Crystal record: Mg2Sn2HfO8 (C2/m)

Mg2Sn2HfO8 was modelled from Mg2Sn2GeO8 (C2/m; itself made from Ga4GeO8 by substitution) by replacing Ge by Hf.

The geometry is from PBE (Quantum ESPRESSO, 60 Ry cutoff) under symmetry constraints. Values from the machine-learned potential MACE-MPA-0 follow a separate relaxation.

Computing times, on virtual CPUs of a shared server
Method | k-points | One run
PBE (Quantum ESPRESSO) | 8×8×3 | 7.5 min on 8 CPUs
TPSS (VASP) | 8×8×3 | not given
MACE-MPA-0 | n/a | under 1 s on 1 CPU
One run is the wall time to compute the 13-atom cell from scratch, at fixed geometry with those k-points, plus any analysis of its bands, orbitals and charges, which differs between methods.

The crystal is monoclinic (C2/m). Its primitive cell in POSCAR format:
Mg2Sn2HfO8
1.0
5.7803 -1.6138 0.0276
5.7803 1.6138 0.0276
-5.0818 0 9.0152
O Mg Hf Sn
8 2 1 2
Direct
0.1196 0.1196 0.7181
0.8804 0.8804 0.2819
0.5942 0.5942 0.9585
0.4058 0.4058 0.0415
0.3596 0.3596 0.5242
0.1093 0.1093 0.2353
0.8907 0.8907 0.7647
0.6404 0.6404 0.4758
0.2214 0.2214 0.6057
0.7786 0.7786 0.3943
0 0 0
0.5163 0.5163 0.7283
0.4837 0.4837 0.2717

Hf has 6 O at 2.11 to 2.13 Å; Mg has 6 O at 2.02 to 2.45 Å; Sn has 6 O at 2.00 to 2.32 Å.

At 0 K, MACE-MPA-0 finds it unstable against strain.

Band gap (eV): PBE gives 2.25
Formation energy (eV/atom): PBE gives −2.278, MACE-MPA-0 gives −2.460
Volume per atom (Å³): PBE gives 12.97, MACE-MPA-0 gives 13.01

In PBE the gap is indirect; the valence edge is mainly O p.